Orthorhombic BiSbOTe2 from first principles

This crystal was built from Bi2OS2 (Cmc21) by replacing 50% of the Bi by Sb in an ordered pattern, then replacing S by Te.

How was it computed?
r2SCAN: meta-GGA DFT (VASP), gave the structure
HSE06: hybrid DFT (VASP), at the r2SCAN geometry
PBEsol: plane-wave DFT (VASP), relaxed for itself

Computing times, on virtual CPUs of a shared Intel Xeon server
Method | k-points | One run
r2SCAN (VASP) | 7×4×7 | not given
r2SCAN (GPAW) | 7×4×7 | 22 min on 8 CPUs
PBEsol (VASP) | 7×4×7 | not given
mBJ (VASP) | 7×4×7 | not given
HSE06 (VASP) | 4×2×4 | not given
One run is the wall time to compute the 10-atom cell from scratch, at fixed geometry with those k-points, plus any analysis of its bands, orbitals and charges, which differs between methods. Semilocal runs correct the energies, forces and stresses of HSE06 (VASP) for a coarse k-mesh, and a single run's time leaves them out.

A machine-learned potential finds that this structure, once disturbed, distorts and gains at least 26 meV per atom. Spin-orbit coupling is left out of the properties listed below, though the crystal holds Bi, Sb and Te. The HSE06 k-mesh is coarse, which can put its gap about 0.05 eV off.

Where are the atoms?
The crystal is orthorhombic (Cmc21). Its primitive cell in fractional coordinates:
a, b, c = 4.09, 8.381, 8.494 Å; α, β, γ = 90°, 76.07°, 90°
O 0.1097 0.2305 0.7806
O 0.8903 0.7305 0.2194
Te 0.2787 0.9975 0.4425
Te 0.7213 0.4975 0.5575
Te 0.4467 0.3547 0.1066
Te 0.5533 0.8547 0.8934
Bi 0.0651 0.4756 0.8697
Bi 0.9349 0.9756 0.1303
Sb 0.339 0.6562 0.3219
Sb 0.661 0.1562 0.6781

What is known of its stability?
At 0 K, the machine-learned potential MACE-MPA-0+D3(BJ) finds it unstable, with imaginary vibration at the zone centre (down to 68i cm⁻¹).

What does the calculation predict?
Property | r2SCAN | HSE06 | PBEsol
Band gap (eV) | 0.39 | 0.59 | 0.15
Formation energy (eV/atom) | −0.418 | n/a | −0.416
Volume per atom (Å³) | 28.26 | n/a | 26.64
Harmonic-mean electron mass (m_e) | 0.179 | n/a | n/a
Harmonic-mean hole mass (m_e) | 0.44 | n/a | n/a

In r2SCAN the gap is indirect; the conduction edge is mainly Sb p.